Relaxed structures: GaSb

The amount of Cd in GaSb was varied, by putting it in place of one Ga atom in cells of 32, 16 and 8 atoms. In each cell the atoms and the lattice relaxed.

Cd substituting for Ga in GaSb (F-43m), 6.25% Cd, relaxed in r2SCAN (VASP):
{"group": "I-43m", "cell": {"a": 12.297}, "sites": [["Cd", "2a", 0, 0, 0], ["Ga", "6b", 0, 0, 0.5], ["Ga", "24g", 0.002, 0.2514, 0.2514], ["Sb", "8c", 0.1295, 0.1295, 0.1295], ["Sb", "24g", 0.1236, 0.1236, 0.626]]}

Cd substituting for Ga in GaSb (F-43m), 6.25% Cd, relaxed in PBEsol (VASP):
{"group": "I-43m", "cell": {"a": 12.243}, "sites": [["Cd", "2a", 0, 0, 0], ["Ga", "6b", 0, 0, 0.5], ["Ga", "24g", 0.002, 0.2513, 0.2513], ["Sb", "8c", 0.129, 0.129, 0.129], ["Sb", "24g", 0.1237, 0.1237, 0.626]]}

Cd substituting for Ga in GaSb (F-43m), 6.25% Cd, relaxed in PBE (SIESTA):
{"group": "I-43m", "cell": {"a": 12.551}, "sites": [["Cd", "2a", 0, 0, 0], ["Ga", "6b", 0, 0, 0.5], ["Ga", "24g", 0.0018, 0.2513, 0.2513], ["Sb", "8c", 0.1293, 0.1293, 0.1293], ["Sb", "24g", 0.1237, 0.1237, 0.626]]}

Cd substituting for Ga in GaSb (F-43m), 12.5% Cd, spin-polarized, relaxed in r2SCAN (VASP):
{"group": "F-43m", "cell": {"a": 12.349}, "sites": [["Cd", "4a", 0, 0, 0], ["Ga", "4b", 0, 0, 0.5], ["Ga", "24g", 0.0015, 0.25, 0.25], ["Sb", "16e", 0.1251, 0.1251, 0.6251], ["Sb", "16e", 0.128, 0.128, 0.128]]}

Cd substituting for Ga in GaSb (F-43m), 12.5% Cd, spin-polarized, relaxed in PBEsol (VASP):
{"group": "F-43m", "cell": {"a": 12.294}, "sites": [["Cd", "4a", 0, 0, 0], ["Ga", "4b", 0, 0, 0.5], ["Ga", "24g", 0.0016, 0.25, 0.75], ["Sb", "16e", 0.1252, 0.1252, 0.3748], ["Sb", "16e", 0.1276, 0.1276, 0.8724]]}

Cd substituting for Ga in GaSb (F-43m), 12.5% Cd, spin-polarized, relaxed in PBE (SIESTA):
{"group": "F-43m", "cell": {"a": 12.593}, "sites": [["Cd", "4a", 0, 0, 0], ["Ga", "4b", 0, 0, 0.5], ["Ga", "24g", 0.0014, 0.25, 0.75], ["Sb", "16e", 0.1251, 0.1251, 0.3749], ["Sb", "16e", 0.1279, 0.1279, 0.8721]]}

Cd substituting for Ga in GaSb (F-43m), 25% Cd, spin-polarized, relaxed in r2SCAN (VASP):
{"group": "P-43m", "cell": {"a": 6.217}, "sites": [["Cd", "1a", 0, 0, 0], ["Ga", "3c", 0, 0.5, 0.5], ["Sb", "4e", 0.2564, 0.2564, 0.7436]]}

Cd substituting for Ga in GaSb (F-43m), 25% Cd, spin-polarized, relaxed in PBEsol (VASP):
{"group": "P-43m", "cell": {"a": 6.184}, "sites": [["Cd", "1a", 0, 0, 0], ["Ga", "3c", 0, 0.5, 0.5], ["Sb", "4e", 0.2557, 0.2557, 0.7443]]}

Cd substituting for Ga in GaSb (F-43m), 25% Cd, spin-polarized, relaxed in PBE (Quantum ESPRESSO):
{"group": "P-43m", "cell": {"a": 6.286}, "sites": [["Cd", "1a", 0, 0, 0], ["Ga", "3c", 0, 0.5, 0.5], ["Sb", "4e", 0.256, 0.256, 0.744]]}
